Bi2InGaO6 (P-3m1)

Bi2InGaO6 was modelled from Sc2InGaO6 (P-3m1; itself made from ScInO3 by substitution) by replacing Sc by Bi.

Method
VASP relaxed the cell in PBEsol, with PBE PAW potentials (O, Ga_d, In_d, Bi_d), a 520 eV cutoff, Gaussian smearing of 0.1 eV. A copy was also relaxed with the machine-learned potential MACE-MPA-0.

Computing times, on virtual CPUs of a shared server
Method | k-points | One run
PBEsol (VASP) | 10×10×3 | 3.9 min on 1 CPU
MACE-MPA-0 | n/a | under 1 s on 1 CPU
One run is the wall time to compute the 10-atom cell from scratch, at fixed geometry with those k-points, plus any analysis of its bands, orbitals and charges, which differs between methods.

A machine-learned potential finds that this structure, once disturbed, distorts and gains at least 308 meV per atom. The density of states is a broadened average over interpolated bands, and can be 20% or more from the value at the Fermi level itself. The orbitals' densities at the program's own Fermi level add up to more than the PBEsol density of states. Two such values in three are over 10% too low, and some by half.

Structure
Trigonal, P-3m1 (No. 164), with a = 3.610 Å, c = 13.106 Å
O 2c (0, 0, 0.2016), 2d (2/3, 1/3, 0.0705), 2d (2/3, 1/3, 0.4361)
Bi 2d (2/3, 1/3, 0.2432)
Ga 1b (0, 0, 1/2)
In 1a (0, 0, 0)

Properties
Formation energy (eV/atom): PBEsol gives −1.132, MACE-MPA-0 gives −1.241
Volume per atom (Å³): PBEsol gives 14.79, MACE-MPA-0 gives 15.29
Density of states at E_F (states/eV per atom): PBEsol gives 0.04

It has no band gap in PBEsol, and the states at the Fermi level are mainly O p.

Stability
At 0 K, MACE-MPA-0 finds it unstable against strain.